Relaxed structures: In5AlP6

In In5AlP6, one Al atom in 4 was replaced by Zn, Ga or Cd. All runs used one cell of 48 atoms, in which the atoms and the lattice relaxed.

Zn substituting for Al in In5AlP6 (P-4m2), 1 in 4, relaxed in PBEsol (VASP):
{"group": "I-4m2", "cell": {"a": 8.199, "c": 34.912}, "sites": [["Al", "2b", 0, 0, 0.5], ["Al", "4f", 0, 0.5, 0.501], ["In", "4e", 0, 0, 0.164], ["In", "4e", 0, 0, 0.3353], ["In", "4f", 0, 0.5, 0.1639], ["In", "4f", 0, 0.5, 0.6643], ["In", "8h", 0.2499, 0.2501, 0.25], ["In", "16j", 0.2473, 0.2515, 0.9215], ["P", "8i", 0, 0.249, 0.6221], ["P", "8i", 0, 0.2492, 0.9645], ["P", "8i", 0, 0.2497, 0.7928], ["P", "8i", 0, 0.2499, 0.1213], ["P", "8i", 0, 0.2504, 0.464], ["P", "8i", 0, 0.2509, 0.2928], ["Zn", "2a", 0, 0, 0]]}

Ga substituting for Al in In5AlP6 (P-4m2), 1 in 4, relaxed in PBEsol (VASP):
{"group": "I-4m2", "cell": {"a": 8.215, "c": 34.825}, "sites": [["Al", "2b", 0, 0, 0.5], ["Al", "4f", 0, 0.5, 0.0001], ["Ga", "2a", 0, 0, 0], ["In", "4e", 0, 0, 0.1645], ["In", "4e", 0, 0, 0.3355], ["In", "4f", 0, 0.5, 0.1646], ["In", "4f", 0, 0.5, 0.6645], ["In", "8h", 0.25, 0.25, 0.75], ["In", "16j", 0.2498, 0.25, 0.0791], ["P", "8i", 0, 0.2497, 0.9639], ["P", "8i", 0, 0.2499, 0.2927], ["P", "8i", 0, 0.25, 0.464], ["P", "8i", 0, 0.25, 0.7927], ["P", "8i", 0, 0.2501, 0.6218], ["P", "8i", 0, 0.2501, 0.1219]]}

Cd substituting for Al in In5AlP6 (P-4m2), 1 in 4, relaxed in PBEsol (VASP):
{"group": "I-4m2", "cell": {"a": 8.227, "c": 34.998}, "sites": [["Al", "2b", 0, 0, 0.5], ["Al", "4f", 0, 0.5, 0.5009], ["Cd", "2a", 0, 0, 0], ["In", "4e", 0, 0, 0.1642], ["In", "4e", 0, 0, 0.3338], ["In", "4f", 0, 0.5, 0.1642], ["In", "4f", 0, 0.5, 0.6647], ["In", "8h", 0.25, 0.25, 0.25], ["In", "16j", 0.2464, 0.2495, 0.5796], ["P", "8i", 0, 0.2467, 0.6234], ["P", "8i", 0, 0.2494, 0.7926], ["P", "8i", 0, 0.2501, 0.4639], ["P", "8i", 0, 0.2502, 0.1216], ["P", "8i", 0, 0.252, 0.2924], ["P", "8i", 0, 0.2612, 0.9616]]}
